Relaxed structures: V3Pt

In V3Pt, a fraction x of the V atoms was replaced by Ta. Every composition used one cell of 8 atoms with 6 of these sites, and the atoms and the lattice relaxed.

V3Pt (Pm-3n), relaxed in PBEsol (GPAW):
{"group": "Pm-3n", "cell": {"a": 4.764}, "sites": [["Pt", "2a", 0, 0, 0], ["V", "6c", 0, 0.5, 0.25]]}

TaV2Pt (Ama2), relaxed in r2SCAN (VASP):
{"group": "Ama2", "cell": {"a": 4.897, "b": 7.021, "c": 6.974}, "sites": [["Pt", "4b", 0.25, 0.2498, 0.7496], ["Ta", "4b", 0.25, 0.1296, 0.1236], ["V", "4a", 0, 0, 0.5056], ["V", "4b", 0.25, 0.3815, 0.3712]]}

Ta3V3Pt2 (R32), relaxed in r2SCAN (VASP):
{"group": "R32", "cell": {"a": 7.04, "c": 8.699}, "sites": [["Pt", "6c", 0, 0, 0.251], ["Ta", "9e", 0, 0.7447, 0.5], ["V", "9d", 0, 0.2422, 0]]}

Ta5VPt2 (P-4m2), spin-polarized, relaxed in PBEsol (GPAW):
{"group": "P-4m2", "cell": {"a": 5.112, "c": 5.037}, "sites": [["Pt", "2g", 0, 0.5, 0.2489], ["Ta", "1c", 0.5, 0.5, 0.5], ["Ta", "4j", 0, 0.2499, 0.7532], ["V", "1b", 0.5, 0.5, 0]]}

Ta3Pt (Pm-3n), relaxed in PBEsol (GPAW):
{"group": "Pm-3n", "cell": {"a": 5.139}, "sites": [["Pt", "2a", 0, 0, 0], ["Ta", "6c", 0, 0.5, 0.25]]}
